Relaxed structures from a DFT study of interstitial C in CeO2 (Fm-3m)

They can include metastable forms and reference structures, such as a clean host or a free molecule. Learned potentials proposed many of the starting structures, and made any amorphous part.

A periodic cell (CCe39O78, charge +1, atomic moments summing to 0.9 μB), relaxed in r2SCAN:
118
Lattice="-8.1565 5.4377 8.1565 -8.1565 -8.1565 5.4377 8.1565 5.4377 8.1565" pbc="T T T"
O -1.378 -1.352 1.315
Ce -2.733 -0.04 2.763
O -4.078 -4.079 4.079
O -4.063 -1.368 4.081
O -1.353 -1.341 4.062
O -4.084 1.332 4.091
O -1.377 1.404 4.084
O 1.38 1.403 4.081
Ce -5.421 -5.402 5.392
Ce -2.706 -2.727 5.447
Ce -5.443 -0.032 5.449
Ce 0.001 0.006 5.449
Ce -2.742 2.712 5.484
Ce 2.745 2.712 5.486
C -8.158 -6.18 6.176
O -9.256 -6.737 6.734
O -7.056 -6.733 6.73
O -6.772 3.945 6.711
O -4.053 -4.092 6.775
O -6.797 -1.376 6.814
O -4.064 -1.368 6.802
O -1.35 -1.361 6.781
O -6.79 1.302 6.794
O -4.071 1.349 6.813
O -1.355 1.356 6.805
O 1.357 1.357 6.805
O -4.073 4.074 6.816
O 4.077 4.073 6.816
O -6.738 -4.032 6.906
O -1.365 4.084 6.869
O 1.368 4.084 6.867
Ce -5.418 -2.697 8.167
Ce -8.155 -0.012 8.163
Ce -2.696 -0.014 8.167
Ce -5.41 2.674 8.165
Ce 0.001 2.71 8.183
Ce -2.735 5.43 8.176
Ce 2.738 5.43 8.176
Ce -8.155 -5.226 8.453
O -4.078 -4.105 9.513
O -4.071 -1.364 9.521
O -1.352 -1.384 9.495
O -9.516 -1.325 9.545
O -6.793 -1.326 9.545
O -4.068 1.346 9.52
O -1.352 1.333 9.538
O 1.355 1.333 9.537
O -9.517 1.378 9.52
O -6.793 1.378 9.521
O -6.775 4.086 9.472
O -4.066 4.068 9.541
O -1.357 4.063 9.548
O 1.359 4.063 9.549
O 4.07 4.068 9.541
O -9.536 -3.997 9.652
O -6.774 -3.997 9.653
Ce -2.734 -2.739 10.846
Ce 0.003 -0.061 10.911
Ce -10.868 0.003 10.881
Ce -5.441 0.004 10.881
Ce -8.155 2.715 10.867
Ce -2.704 2.708 10.88
Ce 2.707 2.707 10.88
Ce -5.42 5.397 10.919
Ce 0.001 5.392 10.886
Ce -8.155 -2.652 10.975
O -1.413 -1.475 12.168
O -12.211 -1.345 12.245
O -4.099 -1.345 12.245
O -1.374 1.327 12.249
O 1.378 1.328 12.25
O -9.508 1.374 12.233
O -6.8 1.375 12.232
O -4.074 1.359 12.236
O -6.799 4.098 12.22
O -4.09 4.069 12.237
O -1.36 6.749 12.222
O 1.363 6.749 12.222
O -4.069 6.769 12.248
O -9.513 -1.341 12.271
O -6.796 -1.341 12.271
O -1.356 4.033 12.262
O 1.359 4.034 12.261
Ce -2.731 0.036 13.549
Ce 0.002 8.058 13.52
Ce -8.154 0.011 13.616
Ce -5.447 2.71 13.603
Ce -2.71 5.405 13.605
Ce 0.002 2.663 13.65
O -9.511 1.348 14.943
O -6.797 1.349 14.945
O -4.1 1.345 14.931
O -6.802 4.077 14.937
O -1.38 9.383 14.866
O -12.371 -1.369 14.961
O -9.551 -1.373 14.966
O -6.759 -1.373 14.965
O -3.94 -1.37 14.961
O -4.089 4.07 14.959
O -1.356 4.061 14.97
O -1.364 6.739 14.951
O -4.082 6.786 14.968
O -1.415 1.407 15.064
Ce 0.002 10.58 16.095
Ce -10.892 -0.014 16.31
Ce -5.417 -0.014 16.311
Ce -8.154 2.697 16.309
Ce -2.735 2.74 16.325
Ce -5.457 5.424 16.323
Ce -2.743 8.111 16.322
O -9.518 1.321 17.631
O -6.791 1.321 17.631
O -4.076 1.333 17.67
O -6.8 4.054 17.652
O -4.082 4.074 17.676
O -4.085 6.784 17.677
Ce -5.418 2.699 19.003
O -6.74 3.964 20.323

A periodic cell (CCe39O78, charge +3, atomic moments summing to 0.9 μB), relaxed in r2SCAN:
118
Lattice="-8.1565 5.4377 8.1565 -8.1565 -8.1565 5.4377 8.1565 5.4377 8.1565" pbc="T T T"
O -1.359 -1.23 1.418
Ce -2.738 0.088 2.778
O 1.283 1.412 4.021
O -4.067 -4.069 4.068
O -4.087 -1.334 4.097
O -1.374 -1.336 4.097
O -4.11 1.385 4.088
O -1.388 1.385 4.075
Ce 2.627 2.805 5.334
Ce -5.41 -5.447 5.407
Ce -2.731 -2.706 5.423
Ce -5.45 0.009 5.434
Ce 0 0.004 5.417
Ce -2.71 2.726 5.442
O -6.781 -4.095 6.746
O -6.826 -6.786 6.751
O -4.074 -4.083 6.788
O -6.949 -1.377 6.822
O -4.154 -1.359 6.794
O -1.408 -1.364 6.786
O -6.75 1.358 6.828
O -4.028 1.356 6.782
O -1.257 1.361 6.779
O 1.609 1.355 6.757
O 4.046 3.929 6.822
O -6.793 4.091 6.757
O -4.076 4.083 6.754
O -1.365 4.079 6.797
O 1.328 4.088 6.75
Ce -8.189 -5.388 8.133
Ce -5.423 -2.724 8.125
Ce -2.713 -0.033 8.13
Ce -5.404 2.738 8.123
Ce 0.028 2.713 8.14
Ce -7.912 0.021 8.355
O -4.078 4.064 9.414
O -9.556 -4.072 9.497
O -4.099 -4.085 9.495
O -6.826 -4.043 9.472
O -9.439 -1.36 9.54
O -4.037 -1.386 9.514
O -1.346 -1.396 9.504
O -4.049 1.322 9.491
O -1.35 1.322 9.467
O 1.348 1.323 9.479
O -1.346 4.048 9.509
O -6.82 4.089 9.47
O 1.361 4.06 9.486
O -6.702 -1.358 9.567
O -9.483 1.42 9.558
O -6.719 1.383 9.584
O 4.066 4.174 9.569
Ce -0.001 -0.036 10.844
Ce -2.701 2.602 10.758
Ce -5.557 5.444 10.757
Ce 0.011 5.426 10.841
Ce -8.193 -2.703 10.889
Ce -2.712 -2.74 10.863
Ce -10.854 0.037 10.872
Ce -5.376 -0.028 10.922
Ce -8.158 2.748 10.918
Ce 2.728 2.718 10.862
O -4.197 3.948 11.998
O -4.07 -1.432 12.239
O -1.367 -1.372 12.215
O -12.227 -1.35 12.202
O -9.524 -1.344 12.236
O -4.049 1.295 12.232
O -1.322 1.298 12.189
O 1.385 1.35 12.196
O -9.514 1.376 12.246
O -6.801 1.355 12.25
O -1.368 3.963 12.229
O -6.836 4.112 12.224
O 1.362 4.07 12.217
O -1.421 6.731 12.226
O -4.201 6.78 12.223
O 1.328 6.794 12.233
O -6.799 -1.355 12.255
Ce -2.921 5.236 13.074
Ce 0.09 2.633 13.492
Ce 0.062 8.216 13.527
Ce -10.877 -2.727 13.578
Ce -5.47 -2.705 13.588
Ce -0.002 -2.675 13.551
Ce -8.172 -0.007 13.595
Ce -2.725 0.011 13.585
Ce -5.496 2.666 13.588
O -4.201 3.982 14.781
O -12.251 -1.369 14.937
O -4.097 -1.337 14.945
O -1.374 -1.219 14.945
O -1.367 1.629 14.926
O -9.525 -1.373 14.958
O -6.813 -1.388 14.957
O -9.536 1.348 14.953
O -6.822 1.338 14.952
O -4.086 1.324 14.97
O -6.872 4.074 14.964
O -1.366 9.546 14.981
O -1.257 6.906 15.111
O -3.397 6.394 15.248
O -1.786 4.774 15.27
C -2.162 6.011 15.274
Ce -10.88 0.009 16.274
Ce -5.448 -0.007 16.294
Ce -8.183 2.707 16.29
Ce -2.807 2.682 16.346
Ce -5.489 5.363 16.339
Ce -2.713 8.413 16.504
O -4.057 4.11 17.615
O -9.523 1.323 17.668
O -6.799 1.36 17.652
O -4.095 1.383 17.662
O -6.78 4.056 17.658
O -4.101 6.887 17.68
Ce -5.434 2.719 19.033
O -6.792 4.081 20.367

A periodic cell (CCe20O40, charge +4), relaxed in r2SCAN:
61
Lattice="-2.7188 5.4377 8.1565 8.1565 5.4377 2.7188 -8.1565 5.4377 -2.7188" pbc="T T T"
O -4.103 3.993 -1.357
O -6.87 6.788 -1.394
Ce -2.944 7.912 -0.525
Ce -2.76 2.699 0.005
Ce -5.499 5.37 -0.005
O -4.198 6.65 1.187
O 1.301 4.054 1.294
O -1.404 4.322 1.344
O -4.088 3.942 1.414
O 3.957 4.02 1.403
O -6.872 6.782 1.366
O 1.18 6.76 1.403
O 3.984 6.758 1.375
O 1.329 9.486 1.407
O -1.316 9.654 1.531
O -3.446 9.109 1.638
O -1.828 7.517 1.672
C -2.212 8.748 1.682
Ce 2.625 5.482 2.645
Ce 0.015 2.746 2.71
Ce -5.519 8.027 2.726
Ce -2.812 5.366 2.761
Ce 0.168 8.159 2.925
Ce -2.738 11.129 2.919
O 1.544 4.051 4.034
O -4.11 6.784 4.024
O -6.872 9.409 4.044
O -4.153 9.533 4.042
O -1.338 4.063 4.082
O 4.058 6.614 4.134
O -1.321 6.754 4.079
O 1.397 6.785 4.092
O 6.766 6.92 4.124
O -9.571 9.541 4.112
O -1.385 9.531 4.1
O 1.376 9.506 4.174
O -4.106 12.288 4.194
O -1.374 12.299 4.152
Ce -0.009 5.404 5.42
Ce -2.757 8.131 5.38
Ce -5.499 10.692 5.355
Ce 2.713 8.125 5.514
Ce -0.015 10.876 5.467
Ce -2.7 13.641 5.503
O -6.944 12.079 6.583
O 1.319 6.727 6.723
O -4.125 6.725 6.791
O -1.418 6.788 6.76
O -4.095 9.406 6.759
O -1.395 9.493 6.752
O -4.133 12.094 6.849
O -1.382 12.228 6.83
O 1.342 12.181 6.813
O 1.337 9.47 6.859
O 4.076 9.536 6.856
Ce -2.709 5.505 8.11
Ce -0.117 8.119 8.053
Ce -2.696 10.768 8.067
Ce 2.675 10.867 8.172
Ce -0.065 13.572 8.176
O 3.991 9.429 9.564

A periodic cell (CCe20O40, charge +4), relaxed in HSE06:
61
Lattice="-2.7188 5.4377 8.1565 8.1565 5.4377 2.7188 -8.1565 5.4377 -2.7188" pbc="T T T"
O -6.526 4.469 -2.021
O -4.111 4.047 -1.271
O -4.128 6.8 -1.329
O -6.965 6.962 -1.229
Ce 0.004 5.461 0.048
Ce -2.704 8.178 0.039
Ce -2.807 2.915 0.064
Ce -5.42 5.58 0.099
O -4.104 4.197 1.44
O -1.359 4.155 1.373
O 1.416 4.241 1.368
O -6.786 6.802 1.449
O -4.07 6.865 1.367
O 1.42 6.999 1.39
O -4.017 9.579 1.38
O -1.348 6.837 1.463
O -1.31 9.585 1.477
Ce 2.797 5.468 2.733
Ce -5.405 8.157 2.739
Ce -0.002 2.788 2.773
Ce -2.695 5.456 2.786
Ce -0.087 8.109 2.832
Ce -2.826 10.914 2.832
Ce 7.63 5.693 2.94
O 1.316 9.536 3.879
O 1.364 6.792 4.047
O -9.322 9.346 4.026
O -1.304 4.127 4.09
O 1.448 4.081 4.069
O -4.042 6.792 4.097
O 3.99 6.885 4.124
O -6.754 9.513 4.104
O -4.111 9.531 4.111
O -1.429 9.563 4.147
O -4.112 12.232 4.138
O 6.583 6.935 4.214
O -1.401 12.265 4.153
O -1.31 6.853 4.255
C -9.2 10.249 4.912
Ce 0.217 5.432 5.263
Ce 2.698 8.184 5.45
Ce -2.817 8.282 5.412
Ce -0.008 10.853 5.418
Ce -2.776 13.508 5.415
Ce -5.506 10.898 5.473
O 1.361 6.851 6.756
O 1.367 9.548 6.765
O -4.119 9.653 6.808
O -1.305 12.063 6.836
O 1.435 12.19 6.828
O -4.08 12.338 6.846
O -4.017 6.95 6.863
O -1.381 9.218 6.851
O 4.112 9.476 6.864
O -1.054 6.031 7.252
Ce 2.788 10.825 8.134
Ce 0.203 13.316 8.192
Ce 0.045 8.239 8.253
O 1.406 9.483 9.509
O 1.464 12.168 9.545
O 4.108 9.628 9.604

A periodic cell (CCe20O40, charge +3, net moment 1 μB), relaxed in HSE06:
61
Lattice="-2.7188 5.4377 8.1565 8.1565 5.4377 2.7188 -8.1565 5.4377 -2.7188" pbc="T T T"
O -6.856 6.792 -1.397
Ce -2.894 7.944 -0.48
Ce -2.738 2.728 -0.008
Ce -5.47 5.401 -0.027
O 1.308 4.057 1.288
O 3.972 4.11 1.334
O -1.395 4.418 1.33
O -4.212 6.616 1.255
O -4.058 3.923 1.396
O -6.872 6.828 1.359
O 1.211 6.768 1.388
O 4.017 6.814 1.353
O 1.37 9.493 1.391
O -1.302 9.681 1.515
O -1.808 7.552 1.719
C -2.194 8.776 1.67
O -3.424 9.128 1.672
Ce 2.653 5.505 2.597
Ce 0.046 2.763 2.695
Ce -5.497 8.038 2.73
Ce -2.793 5.382 2.76
Ce 0.201 8.186 2.919
Ce -2.723 11.162 2.903
O 1.594 4.086 4.024
O -4.068 6.829 4.042
O -6.836 9.423 4.042
O -1.287 4.07 4.074
O 4.084 6.601 4.11
O -1.278 6.765 4.102
O 1.424 6.826 4.059
O 6.778 6.991 4.127
O -1.344 9.54 4.108
O 1.397 9.545 4.141
O -9.521 9.579 4.1
O -4.126 9.585 4.069
O -4.079 12.339 4.136
O -1.366 12.299 4.143
Ce 0.028 5.44 5.412
Ce -2.724 8.164 5.373
Ce -5.465 10.735 5.354
Ce 2.733 8.149 5.485
Ce 0.014 10.9 5.455
Ce -2.668 13.668 5.492
O -6.942 12.098 6.564
O 1.352 6.742 6.694
O -4.099 6.741 6.796
O -1.387 6.825 6.768
O -4.061 9.403 6.764
O -6.782 9.474 6.789
O -1.359 9.534 6.753
O 1.368 9.473 6.817
O 4.105 9.572 6.813
O -4.033 12.086 6.777
O 1.4 12.187 6.793
O -1.315 12.275 6.818
Ce -2.673 10.79 8.032
Ce -2.675 5.537 8.078
Ce -0.071 8.145 8.06
Ce 2.718 10.871 8.165
Ce -0.023 13.606 8.165
O 4.088 9.487 9.504

A periodic cell (CCe20O40, charge +2), relaxed in HSE06:
61
Lattice="-2.7188 5.4377 8.1565 8.1565 5.4377 2.7188 -8.1565 5.4377 -2.7188" pbc="T T T"
O -4.088 4.087 -1.336
O -4.231 6.804 -1.338
Ce -2.748 2.78 -0.073
Ce -0.009 5.395 0.048
Ce -2.787 8.101 0
Ce -5.426 5.397 0.052
C 0.109 2.066 0.67
O -0.994 1.548 1.154
O 1.141 1.485 1.234
O -4.107 4.077 1.317
O 1.349 6.839 1.343
O -6.797 6.891 1.326
O -1.391 9.565 1.296
O 1.357 9.556 1.31
O -4.084 6.771 1.368
O -1.362 6.847 1.353
O -4.094 9.486 1.373
O -1.394 4.165 1.462
O 1.419 4.183 1.493
Ce -2.714 5.473 2.722
Ce 2.772 5.484 2.708
Ce 0.003 8.167 2.712
Ce -5.418 8.157 2.765
Ce -2.771 10.776 2.772
Ce 0.009 2.986 3.052
O -9.523 9.37 4.046
O -1.383 12.289 3.994
O -4.064 6.794 4.066
O 4.283 6.791 4.071
O -1.315 6.851 4.07
O 1.45 6.864 4.074
O -6.795 9.546 4.139
O -4.067 9.485 4.093
O -1.369 9.541 4.065
O 1.352 9.569 4.058
O -4.094 12.174 4.071
O -1.358 4.157 4.176
O 1.381 4.182 4.2
Ce 2.757 8.177 5.428
Ce -0.017 10.885 5.416
Ce -2.771 13.466 5.394
Ce 0.047 5.541 5.5
Ce -2.707 8.098 5.496
Ce -5.471 10.864 5.451
O -4.108 6.657 6.725
O -1.323 6.679 6.752
O 1.376 6.87 6.818
O -4.101 9.468 6.799
O -1.318 9.495 6.783
O 1.362 9.55 6.76
O 4.084 9.479 6.754
O -4.153 12.15 6.807
O -1.403 12.151 6.76
O 1.352 12.246 6.778
Ce -2.735 15.955 7.935
Ce 0.031 8.256 8.106
Ce 2.718 10.874 8.115
Ce 0.004 13.557 8.147
O 4.061 9.362 9.443
O 1.38 9.533 9.483
O 1.348 12.268 9.505

A periodic cell (CCe20O40, charge +1, net moment 1 μB), relaxed in HSE06:
61
Lattice="-2.7188 5.4377 8.1565 8.1565 5.4377 2.7188 -8.1565 5.4377 -2.7188" pbc="T T T"
O -4.063 4.082 -1.329
O -4.245 6.807 -1.348
Ce -2.712 2.777 -0.058
Ce -0.002 5.405 0.034
Ce -2.764 8.113 0
Ce -5.429 5.407 0.059
C 0.003 2.036 0.731
O -1.083 1.451 1.259
O 1.1 1.466 1.252
O -4.122 4.076 1.321
O -1.346 6.852 1.347
O -1.376 9.547 1.298
O 1.377 9.563 1.318
O -1.441 4.203 1.402
O 1.458 4.215 1.416
O -6.755 6.833 1.374
O -4.061 6.781 1.357
O 1.357 6.854 1.355
O -4.069 9.493 1.368
Ce -2.712 5.471 2.725
Ce 2.774 5.482 2.712
Ce 0.007 8.172 2.701
Ce -5.418 8.159 2.752
Ce -2.748 10.802 2.761
Ce 0.013 2.941 2.969
O -4.065 6.799 4.063
O 4.256 6.797 4.074
O -1.319 6.859 4.059
O 1.44 6.86 4.072
O -9.509 9.389 4.057
O -6.789 9.539 4.137
O -4.067 9.5 4.079
O -1.372 9.537 4.058
O 1.347 9.555 4.059
O -4.092 12.185 4.067
O -1.398 12.246 4.07
O -1.396 4.178 4.175
O 1.418 4.19 4.194
Ce 2.753 8.168 5.423
Ce -5.469 10.866 5.446
Ce -0.013 10.885 5.419
Ce -2.755 13.493 5.392
Ce 0.044 5.513 5.47
Ce -2.706 8.111 5.48
O -4.115 6.667 6.715
O -1.31 6.694 6.734
O 1.381 6.854 6.812
O -4.092 9.472 6.778
O -1.334 9.481 6.776
O 1.348 9.539 6.768
O 4.062 9.485 6.752
O -4.158 12.164 6.796
O -1.397 12.16 6.788
O 1.349 12.244 6.799
Ce -2.719 16.008 7.943
Ce 0.026 8.245 8.11
Ce 2.715 10.869 8.114
Ce 0.01 13.564 8.161
O 4.084 9.386 9.445
O 1.402 9.527 9.488
O 1.355 12.266 9.513

A periodic cell (CCe20O40, charge +4), relaxed in DD-RSH-CAM:
61
Lattice="-2.7188 5.4377 8.1565 8.1565 5.4377 2.7188 -8.1565 5.4377 -2.7188" pbc="T T T"
O -6.543 4.451 -2.056
O -4.126 4.028 -1.267
O -4.112 6.777 -1.329
O -6.95 6.962 -1.241
Ce -2.697 8.174 0.034
Ce -2.806 2.919 0.073
Ce 0.003 5.451 0.051
Ce -5.412 5.588 0.108
O -1.352 4.122 1.378
O -4.091 4.221 1.443
O 1.41 4.251 1.377
O -4.087 6.887 1.359
O 1.407 7.007 1.396
O -4.024 9.603 1.382
O -6.798 6.789 1.453
O -1.356 6.807 1.453
O -1.318 9.568 1.47
Ce 2.803 5.466 2.733
Ce -5.41 8.159 2.744
Ce -0.003 2.793 2.777
Ce -2.69 5.455 2.787
Ce -0.096 8.105 2.836
Ce -2.826 10.913 2.835
Ce 7.637 5.704 2.951
O 1.329 9.516 3.878
O 1.375 6.779 4.045
O -9.302 9.306 4.01
O 1.441 4.065 4.07
O -1.309 4.175 4.086
O -4.038 6.773 4.095
O 4 6.909 4.122
O -4.105 9.512 4.112
O -6.746 9.551 4.103
O -4.121 12.216 4.138
O -1.298 6.889 4.248
O 6.59 6.921 4.231
O -1.419 9.597 4.151
O -1.404 12.308 4.157
C -9.211 10.212 4.883
Ce 0.226 5.44 5.258
Ce 2.696 8.184 5.449
Ce -2.823 8.298 5.415
Ce -0.003 10.866 5.419
Ce -2.791 13.508 5.407
Ce -5.52 10.896 5.474
O 1.343 6.888 6.761
O 1.367 9.579 6.768
O -4.126 9.676 6.809
O -1.291 12.027 6.848
O 1.449 12.222 6.832
O -4.064 12.367 6.846
O -4.023 6.969 6.875
O -1.389 9.178 6.861
O 4.107 9.452 6.86
O -1.075 5.983 7.224
Ce 2.795 10.822 8.128
Ce 0.205 13.304 8.21
Ce 0.051 8.242 8.258
O 1.405 9.461 9.513
O 1.462 12.145 9.547
O 4.103 9.653 9.61

A periodic cell (CCe20O40, charge +3, net moment 1 μB), relaxed in DD-RSH-CAM:
61
Lattice="-2.7188 5.4377 8.1565 8.1565 5.4377 2.7188 -8.1565 5.4377 -2.7188" pbc="T T T"
O -6.863 6.754 -1.398
Ce -2.873 7.96 -0.486
Ce -2.744 2.729 -0.013
Ce -5.466 5.408 -0.038
O 1.309 4.013 1.29
O -1.401 4.46 1.316
O -4.22 6.602 1.294
O 4.016 6.85 1.346
O -4.06 3.901 1.393
O 1.209 6.734 1.397
O -6.879 6.846 1.351
O 1.366 9.454 1.382
O -1.318 9.684 1.515
C -2.19 8.784 1.708
O -3.406 9.122 1.708
O -1.804 7.578 1.751
Ce 2.639 5.51 2.585
Ce 0.046 2.752 2.701
Ce -5.505 8.028 2.74
Ce -2.802 5.38 2.757
Ce 0.211 8.184 2.923
Ce -2.743 11.178 2.904
O 1.601 4.107 4.037
O -1.292 4.035 4.069
O 4.078 6.571 4.093
O -1.273 6.731 4.098
O -4.062 6.857 4.061
O 1.423 6.852 4.066
O 6.767 7.015 4.142
O -6.834 9.4 4.059
O -1.341 9.504 4.104
O -9.513 9.602 4.089
O -4.128 9.615 4.073
O 1.395 9.566 4.125
O -4.079 12.37 4.118
O -1.371 12.261 4.153
Ce 0.031 5.436 5.404
Ce -2.723 8.167 5.362
Ce -5.472 10.738 5.36
Ce 0.011 10.897 5.45
Ce 2.727 8.159 5.49
Ce -2.655 13.663 5.492
O -6.963 12.115 6.575
O 1.356 6.712 6.699
O -4.098 6.719 6.808
O -1.386 6.842 6.766
O -4.062 9.377 6.764
O 1.363 9.447 6.801
O -6.783 9.51 6.794
O -1.361 9.55 6.756
O 4.099 9.6 6.807
O -4.013 12.066 6.751
O 1.409 12.165 6.775
O -1.301 12.293 6.821
Ce -2.671 10.773 8.019
Ce -2.664 5.538 8.058
Ce -0.063 8.139 8.061
Ce 2.717 10.883 8.169
Ce -0.023 13.615 8.167
O 4.109 9.488 9.482
O 1.253 9.591 9.473

A periodic cell (CCe20O40, charge +2), relaxed in DD-RSH-CAM:
61
Lattice="-2.7188 5.4377 8.1565 8.1565 5.4377 2.7188 -8.1565 5.4377 -2.7188" pbc="T T T"
O -4.08 4.076 -1.335
O -4.222 6.802 -1.334
Ce -2.756 2.776 -0.069
Ce -0.01 5.393 0.05
Ce -2.783 8.098 0.003
Ce -5.416 5.389 0.058
C 0.118 2.09 0.643
O -0.972 1.574 1.135
O 1.139 1.513 1.212
O -4.117 4.08 1.311
O 1.346 6.848 1.342
O -6.794 6.876 1.327
O -1.392 9.571 1.306
O 1.36 9.566 1.315
O -4.077 6.769 1.375
O 4.062 6.825 1.359
O -1.363 6.85 1.351
O -4.099 9.487 1.367
O -1.399 4.177 1.46
O 1.42 4.201 1.489
Ce -2.708 5.48 2.727
Ce 2.766 5.482 2.705
Ce 0 8.162 2.716
Ce -5.418 8.151 2.766
Ce -2.786 10.767 2.783
Ce 0.005 2.971 3.054
O -1.386 12.282 3.999
O -4.069 6.806 4.071
O -1.318 6.84 4.064
O 1.448 6.846 4.078
O 4.287 6.795 4.085
O -9.528 9.377 4.06
O -6.797 9.541 4.132
O -4.071 9.502 4.083
O -1.369 9.536 4.073
O 1.354 9.556 4.055
O -4.102 12.184 4.082
O -1.35 4.143 4.175
O 1.375 4.156 4.192
Ce 2.756 8.175 5.43
Ce -0.021 10.871 5.414
Ce -2.77 13.466 5.404
Ce 0.05 5.534 5.494
Ce -2.71 8.095 5.511
Ce -5.474 10.863 5.457
O -4.114 6.663 6.717
O -1.324 6.681 6.73
O 1.373 6.863 6.82
O -4.103 9.469 6.799
O -1.315 9.497 6.783
O 1.36 9.536 6.752
O 4.085 9.49 6.755
O -4.152 12.158 6.804
O -1.397 12.156 6.756
O 1.354 12.24 6.787
Ce -2.737 15.956 7.945
Ce 0.045 8.264 8.101
Ce 2.721 10.875 8.111
Ce 0.001 13.555 8.147
O 4.07 9.37 9.452
O 1.382 9.53 9.474

A periodic cell (CCe20O40, charge +1, net moment 1 μB), relaxed in DD-RSH-CAM:
61
Lattice="-2.7188 5.4377 8.1565 8.1565 5.4377 2.7188 -8.1565 5.4377 -2.7188" pbc="T T T"
O -4.231 6.802 -1.353
O -7.042 6.877 -1.434
O -4.053 4.076 -1.34
Ce -2.708 2.771 -0.058
Ce -5.426 5.396 0.05
Ce -0.003 5.402 0.038
Ce -2.758 8.121 0
C 0.004 2.001 0.732
O -1.094 1.425 1.294
O -4.125 4.083 1.315
O -1.349 6.838 1.342
O -1.383 9.527 1.319
O 1.384 9.543 1.33
O -1.434 4.183 1.423
O 1.44 4.197 1.435
O -6.778 6.847 1.359
O -4.065 6.785 1.357
O 1.351 6.843 1.352
O 4.061 6.821 1.363
O -4.085 9.504 1.366
Ce -2.713 5.479 2.717
Ce 2.769 5.479 2.704
Ce -5.42 8.156 2.747
Ce 0.003 8.168 2.699
Ce -2.748 10.802 2.764
Ce 0.01 2.933 2.946
O -1.356 4.143 4.141
O -4.071 6.814 4.056
O -1.328 6.841 4.05
O 1.437 6.838 4.076
O 4.25 6.805 4.08
O -9.508 9.419 4.054
O -6.785 9.535 4.113
O -4.063 9.518 4.076
O -1.367 9.539 4.073
O 1.351 9.549 4.064
O -4.082 12.204 4.074
O -1.376 12.265 4.065
O 1.384 4.147 4.153
Ce 2.753 8.167 5.427
Ce -5.462 10.872 5.443
Ce -0.013 10.885 5.419
Ce -2.748 13.508 5.408
Ce 0.046 5.509 5.467
Ce -2.707 8.116 5.491
O -4.134 6.697 6.7
O -1.293 6.722 6.715
O 1.389 6.842 6.811
O -4.086 9.487 6.788
O -1.338 9.496 6.791
O 1.346 9.523 6.768
O 4.074 9.504 6.755
O -4.149 12.182 6.796
O -1.394 12.177 6.787
O 1.351 12.237 6.796
Ce -2.721 16.065 7.965
Ce 0.022 8.235 8.109
Ce 2.714 10.876 8.117
Ce 0.003 13.568 8.157
O 4.083 9.412 9.455
O 1.394 9.524 9.482

A periodic cell (CCe20O40), relaxed in DD-RSH-CAM:
61
Lattice="-2.7188 5.4377 8.1565 8.1565 5.4377 2.7188 -8.1565 5.4377 -2.7188" pbc="T T T"
O -6.999 6.809 -1.364
O -4.211 6.802 -1.371
Ce -2.698 2.771 -0.056
Ce -5.447 5.408 0.036
Ce -0.001 5.405 0.031
Ce -2.738 8.135 -0.004
C 0.002 1.96 0.757
O -4.139 4.089 1.317
O -4.063 6.801 1.34
O -1.348 6.819 1.331
O -1.383 9.486 1.347
O -1.459 4.181 1.393
O 1.457 4.199 1.405
O -6.767 6.816 1.398
O 1.343 6.831 1.359
O 4.05 6.82 1.371
O -4.079 9.519 1.361
O 1.397 9.504 1.354
Ce -2.722 5.477 2.711
Ce 2.764 5.474 2.709
Ce -5.425 8.163 2.733
Ce -0.001 8.162 2.693
Ce 0.005 2.877 2.848
Ce -2.719 10.825 2.754
O -4.076 6.821 4.042
O -1.337 6.829 4.034
O -1.373 4.133 4.114
O 1.385 4.131 4.125
O 1.432 6.827 4.078
O 4.232 6.82 4.084
O 7.015 6.797 4.081
O -9.49 9.451 4.05
O -6.78 9.528 4.098
O -4.058 9.531 4.073
O -1.366 9.534 4.083
O 1.338 9.54 4.072
O -4.073 12.226 4.069
O -1.375 12.245 4.111
Ce 0.036 5.476 5.445
Ce 2.747 8.166 5.425
Ce -5.455 10.884 5.429
Ce -0.009 10.892 5.426
Ce -2.732 13.547 5.422
Ce -2.707 8.129 5.475
O -4.16 6.74 6.682
O -1.271 6.755 6.689
O 1.396 6.826 6.804
O -6.755 9.518 6.807
O -4.072 9.502 6.783
O -1.347 9.505 6.792
O 1.335 9.509 6.781
O 4.064 9.515 6.761
O -4.141 12.2 6.788
O -1.392 12.199 6.813
O 1.35 12.237 6.811
Ce -2.714 16.175 8.01
Ce 0.004 8.217 8.111
Ce 2.71 10.875 8.127
Ce -0.006 13.577 8.165
O 4.085 9.448 9.461
O 1.399 9.518 9.491

A periodic cell (CCe20O40), relaxed in HSE06:
61
Lattice="-2.7188 5.4377 8.1565 8.1565 5.4377 2.7188 -8.1565 5.4377 -2.7188" pbc="T T T"
O -7.002 6.818 -1.373
O -4.215 6.809 -1.367
O -4.045 4.086 -1.345
Ce -2.7 2.768 -0.055
Ce -5.448 5.412 0.035
Ce -0.001 5.41 0.028
Ce -2.745 8.134 -0.004
C 0 1.961 0.756
O -4.127 4.081 1.322
O -4.067 6.797 1.34
O -1.35 6.824 1.333
O -1.385 9.495 1.343
O -1.448 4.181 1.395
O 1.449 4.194 1.411
O -6.769 6.828 1.391
O 1.348 6.829 1.36
O 4.056 6.823 1.365
O -4.078 9.516 1.365
O 1.395 9.508 1.353
Ce -2.721 5.471 2.71
Ce 2.764 5.475 2.711
Ce -5.422 8.164 2.736
Ce 0.002 8.166 2.697
Ce -2.716 10.824 2.749
Ce 0.005 2.892 2.868
O -4.07 6.807 4.041
O -1.333 6.84 4.039
O -9.488 9.433 4.047
O -1.376 4.144 4.122
O 1.388 4.15 4.144
O 1.433 6.843 4.075
O 4.23 6.81 4.074
O 7.014 6.806 4.072
O -6.777 9.534 4.108
O -4.062 9.513 4.078
O -1.366 9.539 4.079
O 1.344 9.552 4.071
O -4.074 12.212 4.065
O -1.376 12.249 4.103
Ce 2.748 8.167 5.424
Ce -5.457 10.878 5.433
Ce -0.006 10.895 5.428
Ce -2.735 13.54 5.415
Ce 0.035 5.486 5.45
Ce -2.708 8.127 5.466
O -4.152 6.729 6.683
O -1.277 6.748 6.698
O 1.393 6.835 6.806
O -4.077 9.493 6.786
O -1.344 9.5 6.792
O 1.343 9.525 6.782
O 4.065 9.504 6.755
O -4.142 12.188 6.789
O -1.39 12.189 6.808
O 1.35 12.244 6.805
Ce -2.717 16.151 7.998
Ce 0.004 8.218 8.114
Ce 2.71 10.873 8.124
Ce 0 13.579 8.163
O 4.076 9.427 9.45
O 1.39 9.523 9.493
